Relaxed structures: Nb2S3Te

In Nb2S3Te, every Nb atom was replaced by Mo, Sn or Re. Each began in the structure of Nb2S3Te, and the atoms and the lattice relaxed within its symmetry.

Sn2S3Te (P3m1), unstable to distortion according to a learned potential, relaxed in PBE+D3(BJ) (VASP):
{"group": "P3m1", "cell": {"a": 3.573, "c": 12.818}, "sites": [["S", "1a", 0, 0, 0.097], ["S", "1c", "2/3", "1/3", 0.6235], ["S", "1c", "2/3", "1/3", 0.8808], ["Sn", "1a", 0, 0, 0.7559], ["Sn", "1c", "2/3", "1/3", 0.2176], ["Te", "1a", 0, 0, 0.4251]]}

Re2S3Te (P3m1), held on the lattice of Nb2S3Te, relaxed in PBE+D3(BJ) (VASP):
{"group": "P3m1", "cell": {"a": 3.378, "c": 12.257}, "sites": [["Re", "1a", 0, 0, 0.755], ["Re", "1c", "2/3", "1/3", 0.2293], ["S", "1a", 0, 0, 0.1177], ["S", "1c", "2/3", "1/3", 0.6386], ["S", "1c", "2/3", "1/3", 0.8706], ["Te", "1a", 0, 0, 0.3889]]}
